Relaxed structures: Mg2YBiO6

One point defect at a time was put into Mg2YBiO6: O vacancy (site 2 of 2); Y-on-Mg antisite (site 1 of 2); Y vacancy. The perfect cell has 40 atoms. Its lattice was held, and the atoms relaxed.

Mg2YBiO6 (R3), relaxed in r2SCAN+D3(BJ)-ATM:
{"group": "R3", "cell": {"a": 5.393, "c": 14.396}, "sites": [["Bi", "3a", 0, 0, 0.5114], ["Mg", "3a", 0, 0, 0.2155], ["Mg", "3a", 0, 0, 0.7186], ["O", "9b", 0.029, 0.3559, 0.7828], ["O", "9b", 0.0603, 0.6994, 0.2792], ["Y", "3a", 0, 0, 0.9997]]}

A neutral O vacancy (site 2 of 2) in Mg2YBiO6 (R3), 40-atom cell, relaxed in r2SCAN:
39
Lattice="0 -6.242 -4.8172 -5.4058 3.121 -4.8172 5.4058 3.121 -4.8172" pbc="T T T"
Bi 2.637 -1.575 -11.853
Bi -2.72 -1.534 -11.867
Bi 0.037 3.121 -11.895
Mg -0.022 0.021 -11.343
O 1.102 -1.387 -10.38
O -1.819 -0.222 -10.401
O 0.657 1.698 -10.415
Y 2.724 1.536 -9.61
Y -2.602 1.636 -9.53
Mg -2.701 -1.599 -8.864
Mg 0.024 3.185 -8.901
Mg 2.73 -1.516 -8.841
O -3.792 -3.126 -7.966
O -0.94 -1.939 -7.995
O 4.592 -1.701 -7.962
O -3.461 0.113 -7.962
O -1.099 1.734 -7.984
O -0.832 4.826 -7.954
O 1.624 -3.023 -7.882
O 2.171 0.173 -7.939
O 1.802 2.961 -7.9
Bi -0.021 0.018 -7.239
Mg -0.126 -3.288 -6.691
Mg -2.686 1.537 -6.456
Mg 2.632 1.518 -6.464
O 1.099 -4.469 -5.603
O -1.789 -3.438 -5.618
O 3.881 0.186 -5.621
O -4.491 1.295 -5.594
O 3.328 3.224 -5.604
O -2.077 3.274 -5.624
O -1.545 0.12 -5.539
O 0.958 1.164 -5.457
Y -0.018 -6.221 -4.831
Y -0.016 3.1 -4.848
Mg -0.049 0.132 -4.032
O -0.768 -1.594 -3.397
O 1.8 -0.116 -3.115
O -0.885 1.605 -3.13

A neutral O vacancy (site 2 of 2) in Mg2YBiO6 (R3), 40-atom cell, relaxed in PBEsol:
39
Lattice="0 -6.2439 -4.8118 -5.4074 3.122 -4.8118 5.4074 3.122 -4.8118" pbc="T T T"
Bi -2.721 -1.54 -11.86
Bi 0.035 3.123 -11.883
Bi 2.64 -1.575 -11.846
Mg -0.024 0.02 -11.326
O 1.101 -1.395 -10.366
O -1.827 -0.218 -10.384
O 0.662 1.699 -10.397
Y 2.72 1.532 -9.597
Y -2.597 1.637 -9.516
Mg -2.697 -1.596 -8.855
Mg 0.026 3.188 -8.889
Mg 2.731 -1.523 -8.832
O -3.8 -3.123 -7.963
O -0.92 -1.931 -7.99
O 4.599 -1.71 -7.958
O -3.463 0.124 -7.963
O -1.112 1.745 -7.979
O -0.825 4.838 -7.95
O 1.615 -3.024 -7.875
O 2.164 0.169 -7.931
O 1.809 2.949 -7.895
Bi -0.019 0.026 -7.239
Mg -0.12 -3.284 -6.674
Mg 2.639 1.522 -6.459
Mg -2.685 1.533 -6.445
O 1.098 -4.483 -5.592
O -1.793 -3.429 -5.608
O 3.877 0.18 -5.608
O -4.495 1.301 -5.581
O 3.34 3.229 -5.592
O -2.063 3.273 -5.614
O -1.547 0.099 -5.532
O 0.952 1.173 -5.451
Y -0.016 -6.224 -4.823
Y -0.01 3.099 -4.841
Mg -0.053 0.126 -4.028
O -0.8 -1.59 -3.381
O 1.797 -0.132 -3.117
O -0.881 1.622 -3.141

A neutral O vacancy (site 2 of 2) in Mg2YBiO6 (R3), 40-atom cell, relaxed in r2SCAN+D3(BJ)-ATM:
39
Lattice="0 -6.2274 -4.7987 -5.3931 3.1137 -4.7987 5.3931 3.1137 -4.7987" pbc="T T T"
Bi 2.631 -1.57 -11.811
Bi -2.714 -1.53 -11.824
Bi 0.037 3.112 -11.85
Mg -0.024 0.02 -11.299
O -1.813 -0.221 -10.357
O 0.649 1.69 -10.369
O 1.1 -1.38 -10.336
Y 2.716 1.531 -9.578
Y -2.604 1.64 -9.503
Mg 0.022 3.177 -8.866
Mg -2.694 -1.592 -8.831
Mg 2.725 -1.517 -8.809
O -0.939 -1.937 -7.963
O -1.106 1.739 -7.952
O -3.783 -3.113 -7.934
O 1.62 -3.014 -7.854
O 4.58 -1.701 -7.93
O -3.453 0.114 -7.932
O 2.172 0.167 -7.906
O 1.795 2.951 -7.867
O -0.826 4.814 -7.921
Bi -0.021 0.02 -7.224
Mg -0.124 -3.277 -6.665
Mg -2.678 1.533 -6.435
Mg 2.632 1.516 -6.445
O 1.097 -4.45 -5.576
O -1.781 -3.432 -5.593
O 3.875 0.194 -5.594
O -4.473 1.287 -5.567
O 3.317 3.217 -5.578
O -2.075 3.266 -5.598
O -1.537 0.119 -5.52
O 0.963 1.151 -5.437
Y -0.015 -6.207 -4.82
Y -0.014 3.087 -4.838
Mg -0.05 0.128 -4.019
O -0.775 -1.585 -3.372
O 1.788 -0.119 -3.097
O -0.88 1.6 -3.119

A neutral Y-on-Mg antisite (site 1 of 2) in Mg2YBiO6 (R3), 40-atom cell, relaxed in r2SCAN:
{"group": "R3", "cell": {"a": 10.812, "c": 14.452}, "sites": [["Bi", "3a", 0, 0, 0.5066], ["Bi", "9b", 0.1673, 0.8289, 0.8447], ["Mg", "3a", 0, 0, 0.2165], ["Mg", "9b", 0.001, 0.4984, 0.2147], ["Mg", "9b", 0.0017, 0.4996, 0.7188], ["O", "9b", 0.0025, 0.3487, 0.114], ["O", "9b", 0.0066, 0.1513, 0.6084], ["O", "9b", 0.0094, 0.6976, 0.9479], ["O", "9b", 0.0103, 0.8295, 0.4499], ["O", "9b", 0.0142, 0.1937, 0.9436], ["O", "9b", 0.0159, 0.8571, 0.1213], ["O", "9b", 0.1595, 0.6883, 0.4474], ["O", "9b", 0.1789, 0.0387, 0.284], ["Y", "3a", 0, 0, 0.0041], ["Y", "3a", 0, 0, 0.7239], ["Y", "9b", 0.0132, 0.5088, 0.9965]]}

A neutral Y-on-Mg antisite (site 1 of 2) in Mg2YBiO6 (R3), 40-atom cell, relaxed in PBEsol:
{"group": "R3", "cell": {"a": 10.815, "c": 14.435}, "sites": [["Bi", "3a", 0, 0, 0.5064], ["Bi", "9b", 0.1673, 0.8291, 0.8444], ["Mg", "3a", 0, 0, 0.2167], ["Mg", "9b", 0.001, 0.4983, 0.215], ["Mg", "9b", 0.0017, 0.4996, 0.7188], ["O", "9b", 0.0025, 0.3498, 0.1137], ["O", "9b", 0.0056, 0.1507, 0.609], ["O", "9b", 0.0097, 0.697, 0.948], ["O", "9b", 0.0114, 0.8295, 0.4498], ["O", "9b", 0.0143, 0.193, 0.944], ["O", "9b", 0.0156, 0.8577, 0.1208], ["O", "9b", 0.16, 0.6889, 0.4466], ["O", "9b", 0.1791, 0.0378, 0.2843], ["Y", "3a", 0, 0, 0.0041], ["Y", "3a", 0, 0, 0.7238], ["Y", "9b", 0.0128, 0.5086, 0.9967]]}

A neutral Y-on-Mg antisite (site 1 of 2) in Mg2YBiO6 (R3), 40-atom cell, relaxed in r2SCAN+D3(BJ)-ATM:
{"group": "R3", "cell": {"a": 10.786, "c": 14.396}, "sites": [["Bi", "3a", 0, 0, 0.5062], ["Bi", "9b", 0.1672, 0.8287, 0.8444], ["Mg", "3a", 0, 0, 0.2166], ["Mg", "9b", 0.0012, 0.4984, 0.2146], ["Mg", "9b", 0.0017, 0.4997, 0.7187], ["O", "9b", 0.0027, 0.3488, 0.1139], ["O", "9b", 0.0068, 0.1515, 0.6085], ["O", "9b", 0.0091, 0.6982, 0.9482], ["O", "9b", 0.0102, 0.8289, 0.45], ["O", "9b", 0.014, 0.1938, 0.9437], ["O", "9b", 0.0169, 0.8576, 0.1218], ["O", "9b", 0.1593, 0.6884, 0.4472], ["O", "9b", 0.1788, 0.0394, 0.2844], ["Y", "3a", 0, 0, 0.004], ["Y", "3a", 0, 0, 0.724], ["Y", "9b", 0.0134, 0.509, 0.9958]]}

A neutral Y vacancy in Mg2YBiO6 (R3), 40-atom cell, spin-polarized, relaxed in r2SCAN:
{"group": "R3", "cell": {"a": 10.812, "c": 14.452}, "sites": [["Bi", "3a", 0, 0, 0.5096], ["Bi", "9b", 0.0009, 0.5062, 0.5081], ["Mg", "3a", 0, 0, 0.1992], ["Mg", "3a", 0, 0, 0.718], ["Mg", "9b", 0.0025, 0.5016, 0.2132], ["Mg", "9b", 0.0092, 0.5062, 0.7198], ["O", "9b", 0.0102, 0.6995, 0.9469], ["O", "9b", 0.0116, 0.8443, 0.1273], ["O", "9b", 0.0122, 0.8307, 0.448], ["O", "9b", 0.0131, 0.3352, 0.4486], ["O", "9b", 0.0134, 0.2144, 0.9493], ["O", "9b", 0.0139, 0.1516, 0.6106], ["O", "9b", 0.1738, 0.6854, 0.4493], ["O", "9b", 0.1782, 0.4766, 0.9475], ["Y", "9b", 0.0016, 0.5029, 0.9973]]}

A neutral Y vacancy in Mg2YBiO6 (R3), 40-atom cell, spin-polarized, relaxed in PBEsol:
{"group": "R3", "cell": {"a": 10.815, "c": 14.435}, "sites": [["Bi", "3a", 0, 0, 0.5093], ["Bi", "9b", 0.0033, 0.5062, 0.5087], ["Mg", "3a", 0, 0, 0.1969], ["Mg", "3a", 0, 0, 0.718], ["Mg", "9b", 0.0023, 0.501, 0.2148], ["Mg", "9b", 0.0089, 0.507, 0.7196], ["O", "9b", 0.0001, 0.3461, 0.1145], ["O", "9b", 0.0073, 0.8424, 0.1246], ["O", "9b", 0.0106, 0.6969, 0.9474], ["O", "9b", 0.0129, 0.1508, 0.6114], ["O", "9b", 0.0131, 0.8305, 0.448], ["O", "9b", 0.0159, 0.2209, 0.9493], ["O", "9b", 0.175, 0.6877, 0.4496], ["O", "9b", 0.1813, 0.4819, 0.9469], ["Y", "9b", 0.0018, 0.5011, 0.9985]]}

A neutral Y vacancy in Mg2YBiO6 (R3), 40-atom cell, spin-polarized, relaxed in r2SCAN+D3(BJ)-ATM:
{"group": "R3", "cell": {"a": 10.786, "c": 14.396}, "sites": [["Bi", "3a", 0, 0, 0.5094], ["Bi", "9b", 0.0009, 0.5062, 0.5079], ["Mg", "3a", 0, 0, 0.2], ["Mg", "3a", 0, 0, 0.7179], ["Mg", "9b", 0.0023, 0.5016, 0.2129], ["Mg", "9b", 0.0091, 0.5061, 0.7197], ["O", "9b", 0.0101, 0.7, 0.9471], ["O", "9b", 0.012, 0.8303, 0.448], ["O", "9b", 0.0123, 0.8447, 0.1276], ["O", "9b", 0.013, 0.2133, 0.9495], ["O", "9b", 0.013, 0.3348, 0.4487], ["O", "9b", 0.0145, 0.1519, 0.6108], ["O", "9b", 0.174, 0.6857, 0.4491], ["O", "9b", 0.1788, 0.4768, 0.9477], ["Y", "9b", 0.0017, 0.5032, 0.9967]]}
